Relaxed structures: HfNi2As2

One point defect at a time was put into HfNi2As2: Hf-on-Ni antisite; As vacancy; Hf vacancy. The perfect cell has 30 atoms. Its lattice was held, and the atoms relaxed.

HfNi2As2 (P-3m1), relaxed in PBEsol:
{"group": "P-3m1", "cell": {"a": 3.923, "c": 5.832}, "sites": [["As", "2d", "1/3", "2/3", 0.7273], ["Hf", "1a", 0, 0, 0], ["Ni", "2d", "1/3", "2/3", 0.3194]]}

A neutral Hf-on-Ni antisite in HfNi2As2 (P-3m1), 30-atom cell, relaxed in r2SCAN:
{"group": "P31m", "cell": {"a": 6.815, "c": 11.795}, "sites": [["As", "1a", 0, 0, 0.1417], ["As", "1a", 0, 0, 0.5958], ["As", "2b", "1/3", "2/3", 0.1399], ["As", "2b", "1/3", "2/3", 0.6329], ["As", "3c", 0, 0.3243, 0.3545], ["As", "3c", 0, 0.3507, 0.8754], ["Hf", "1a", 0, 0, 0.8087], ["Hf", "3c", 0, 0.6385, 0.495], ["Hf", "3c", 0, 0.6695, 0.0083], ["Ni", "1a", 0, 0, 0.4021], ["Ni", "2b", "1/3", "2/3", 0.3405], ["Ni", "2b", "1/3", "2/3", 0.8307], ["Ni", "3c", 0, 0.3244, 0.6666], ["Ni", "3c", 0, 0.3332, 0.1548]]}

A neutral Hf-on-Ni antisite in HfNi2As2 (P-3m1), 30-atom cell, relaxed in PBEsol:
{"group": "P31m", "cell": {"a": 6.794, "c": 11.664}, "sites": [["As", "1a", 0, 0, 0.1584], ["As", "1a", 0, 0, 0.591], ["As", "2b", "1/3", "2/3", 0.139], ["As", "2b", "1/3", "2/3", 0.6335], ["As", "3c", 0, 0.3283, 0.3554], ["As", "3c", 0, 0.351, 0.877], ["Hf", "1a", 0, 0, 0.8077], ["Hf", "3c", 0, 0.6404, 0.4965], ["Hf", "3c", 0, 0.674, 0.0088], ["Ni", "1a", 0, 0, 0.3856], ["Ni", "2b", "1/3", "2/3", 0.3402], ["Ni", "2b", "1/3", "2/3", 0.8324], ["Ni", "3c", 0, 0.3226, 0.6651], ["Ni", "3c", 0, 0.3347, 0.1529]]}

A neutral As vacancy in HfNi2As2 (P-3m1), 30-atom cell, relaxed in r2SCAN:
{"group": "P31m", "cell": {"a": 6.815, "c": 11.795}, "sites": [["As", "1a", 0, 0, 0.1298], ["As", "2b", "1/3", "2/3", 0.1446], ["As", "2b", "1/3", "2/3", 0.6379], ["As", "3c", 0, 0.3112, 0.8656], ["As", "3c", 0, 0.3338, 0.3711], ["Hf", "3c", 0, 0.6568, 0.0012], ["Hf", "3c", 0, 0.703, 0.5174], ["Ni", "1a", 0, 0, 0.3297], ["Ni", "1a", 0, 0, 0.6641], ["Ni", "2b", "1/3", "2/3", 0.3553], ["Ni", "2b", "1/3", "2/3", 0.8423], ["Ni", "3c", 0, 0.3298, 0.1686], ["Ni", "3c", 0, 0.3472, 0.6693]]}

A neutral As vacancy in HfNi2As2 (P-3m1), 30-atom cell, relaxed in PBEsol:
{"group": "P31m", "cell": {"a": 6.794, "c": 11.664}, "sites": [["As", "1a", 0, 0, 0.1253], ["As", "2b", "1/3", "2/3", 0.1498], ["As", "2b", "1/3", "2/3", 0.6318], ["As", "3c", 0, 0.3035, 0.8648], ["As", "3c", 0, 0.333, 0.3693], ["Hf", "3c", 0, 0.6499, 0.0015], ["Hf", "3c", 0, 0.7088, 0.5188], ["Ni", "1a", 0, 0, 0.326], ["Ni", "1a", 0, 0, 0.672], ["Ni", "2b", "1/3", "2/3", 0.3657], ["Ni", "2b", "1/3", "2/3", 0.8391], ["Ni", "3c", 0, 0.3276, 0.1652], ["Ni", "3c", 0, 0.3512, 0.6696]]}

A neutral Hf vacancy in HfNi2As2 (P-3m1), 30-atom cell, relaxed in r2SCAN:
{"group": "P-31m", "cell": {"a": 6.815, "c": 11.795}, "sites": [["As", "6k", 0, 0.3374, 0.6339], ["As", "6k", 0, 0.3399, 0.1322], ["Hf", "1b", 0, 0, 0.5], ["Hf", "2c", "1/3", "2/3", 0], ["Hf", "2d", "1/3", "2/3", 0.5], ["Ni", "6k", 0, 0.3243, 0.832], ["Ni", "6k", 0, 0.3288, 0.3333]]}

A neutral Hf vacancy in HfNi2As2 (P-3m1), 30-atom cell, relaxed in PBEsol:
{"group": "P-31m", "cell": {"a": 6.794, "c": 11.664}, "sites": [["As", "6k", 0, 0.3323, 0.1296], ["As", "6k", 0, 0.3373, 0.6341], ["Hf", "1b", 0, 0, 0.5], ["Hf", "2c", "1/3", "2/3", 0], ["Hf", "2d", "1/3", "2/3", 0.5], ["Ni", "6k", 0, 0.329, 0.3326], ["Ni", "6k", 0, 0.3312, 0.8332]]}
